Relaxed structures: Sn2PbSi

A uniaxial stress strained Sn2PbSi along [110]. Positive strain is tensile. The atoms and the rest of the lattice relaxed, so that the only stress is the imposed one.

Sn2PbSi (I-42d), relaxed in optB88-vdW (CP2K):
{"group": "I-42d", "cell": {"a": 6.514, "c": 12.837}, "sites": [["Pb", "4a", 0, 0, 0], ["Si", "4b", 0, 0, 0.5], ["Sn", "8d", 0.2109, 0.75, 0.625]]}

Sn2PbSi (I-42d), -2% uniaxial strain along [110], relaxed in r2SCAN (our DFT code):
{"group": "Fdd2", "cell": {"a": 8.86, "b": 9.049, "c": 12.746}, "sites": [["Pb", "8a", 0, 0, 0.0012], ["Si", "8a", 0, 0, 0.5005], ["Sn", "16b", 0.0188, 0.2308, 0.6241]]}

Sn2PbSi (I-42d), -2% uniaxial strain along [110], relaxed in PBEsol (our DFT code):
{"group": "Fdd2", "cell": {"a": 8.826, "b": 9.013, "c": 12.707}, "sites": [["Pb", "8a", 0, 0, 0.0012], ["Si", "8a", 0, 0, 0.5006], ["Sn", "16b", 0.019, 0.2307, 0.6241]]}

Sn2PbSi (I-42d), -2% uniaxial strain along [110], relaxed in HSE06 (our DFT code):
{"group": "Fdd2", "cell": {"a": 8.835, "b": 9.022, "c": 12.721}, "sites": [["Pb", "8a", 0, 0, 0.0012], ["Si", "8a", 0, 0, 0.5005], ["Sn", "16b", 0.0183, 0.2313, 0.6242]]}

Sn2PbSi (I-42d), -1% uniaxial strain along [110], relaxed in r2SCAN (our DFT code):
{"group": "Fdd2", "cell": {"a": 8.95, "b": 9.044, "c": 12.689}, "sites": [["Pb", "8a", 0, 0, 0.0006], ["Si", "8a", 0, 0, 0.5003], ["Sn", "16b", 0.0188, 0.231, 0.6246]]}

Sn2PbSi (I-42d), -1% uniaxial strain along [110], relaxed in PBEsol (our DFT code):
{"group": "Fdd2", "cell": {"a": 8.916, "b": 9.009, "c": 12.644}, "sites": [["Pb", "8a", 0, 0, 0.0006], ["Si", "8a", 0, 0, 0.5003], ["Sn", "16b", 0.019, 0.2308, 0.6246]]}

Sn2PbSi (I-42d), -1% uniaxial strain along [110], relaxed in HSE06 (our DFT code):
{"group": "Fdd2", "cell": {"a": 8.925, "b": 9.019, "c": 12.664}, "sites": [["Pb", "8a", 0, 0, 0.0006], ["Si", "8a", 0, 0, 0.5002], ["Sn", "16b", 0.0183, 0.2314, 0.6246]]}

Sn2PbSi (I-42d), +1% uniaxial strain along [110], relaxed in r2SCAN (our DFT code):
{"group": "Fdd2", "cell": {"a": 9.038, "b": 9.131, "c": 12.572}, "sites": [["Pb", "8a", 0, 0, 0.2506], ["Si", "8a", 0, 0, 0.7503], ["Sn", "16b", 0.0188, 0.231, 0.8746]]}

Sn2PbSi (I-42d), +1% uniaxial strain along [110], relaxed in PBEsol (our DFT code):
{"group": "Fdd2", "cell": {"a": 9.004, "b": 9.096, "c": 12.515}, "sites": [["Pb", "8a", 0, 0, 0.2506], ["Si", "8a", 0, 0, 0.7503], ["Sn", "16b", 0.019, 0.2309, 0.8746]]}

Sn2PbSi (I-42d), +1% uniaxial strain along [110], relaxed in HSE06 (our DFT code):
{"group": "Fdd2", "cell": {"a": 9.013, "b": 9.106, "c": 12.553}, "sites": [["Pb", "8a", 0, 0, 0.2506], ["Si", "8a", 0, 0, 0.7502], ["Sn", "16b", 0.0183, 0.2315, 0.8746]]}

Sn2PbSi (I-42d), +2% uniaxial strain along [110], relaxed in r2SCAN (our DFT code):
{"group": "Fdd2", "cell": {"a": 9.036, "b": 9.221, "c": 12.512}, "sites": [["Pb", "8a", 0, 0, 0.2511], ["Si", "8a", 0, 0, 0.7505], ["Sn", "16b", 0.0187, 0.231, 0.8742]]}

Sn2PbSi (I-42d), +2% uniaxial strain along [110], relaxed in PBEsol (our DFT code):
{"group": "Fdd2", "cell": {"a": 9.003, "b": 9.187, "c": 12.448}, "sites": [["Pb", "8a", 0, 0, 0.2511], ["Si", "8a", 0, 0, 0.7506], ["Sn", "16b", 0.0189, 0.2309, 0.8741]]}

Sn2PbSi (I-42d), +2% uniaxial strain along [110], relaxed in HSE06 (our DFT code):
{"group": "Fdd2", "cell": {"a": 9.011, "b": 9.196, "c": 12.497}, "sites": [["Pb", "8a", 0, 0, 0.2511], ["Si", "8a", 0, 0, 0.7505], ["Sn", "16b", 0.0182, 0.2315, 0.8742]]}

Sn2PbSi (I-42d), +2% uniaxial strain along [110], relaxed in optB88-vdW (CP2K):
{"group": "Fdd2", "cell": {"a": 9.209, "b": 9.396, "c": 12.719}, "sites": [["Pb", "8a", 0, 0, 0.2511], ["Si", "8a", 0, 0, 0.7505], ["Sn", "16b", 0.0194, 0.2303, 0.8742]]}

Sn2PbSi (I-42d), +2% uniaxial strain along [110], other dimensions held, relaxed in r2SCAN (our DFT code):
{"group": "Fdd2", "cell": {"a": 9.04, "b": 9.221, "c": 12.631}, "sites": [["Pb", "8a", 0, 0, 0.2511], ["Si", "8a", 0, 0, 0.7505], ["Sn", "16b", 0.0187, 0.2309, 0.8742]]}

Sn2PbSi (I-42d), +2% uniaxial strain along [110], other dimensions held, relaxed in PBEsol (our DFT code):
{"group": "Fdd2", "cell": {"a": 9.006, "b": 9.187, "c": 12.58}, "sites": [["Pb", "8a", 0, 0, 0.2511], ["Si", "8a", 0, 0, 0.7506], ["Sn", "16b", 0.019, 0.2309, 0.8742]]}

Sn2PbSi (I-42d), +2% uniaxial strain along [110], other dimensions held, relaxed in HSE06 (our DFT code):
{"group": "Fdd2", "cell": {"a": 9.015, "b": 9.196, "c": 12.608}, "sites": [["Pb", "8a", 0, 0, 0.2511], ["Si", "8a", 0, 0, 0.7505], ["Sn", "16b", 0.0183, 0.2314, 0.8742]]}
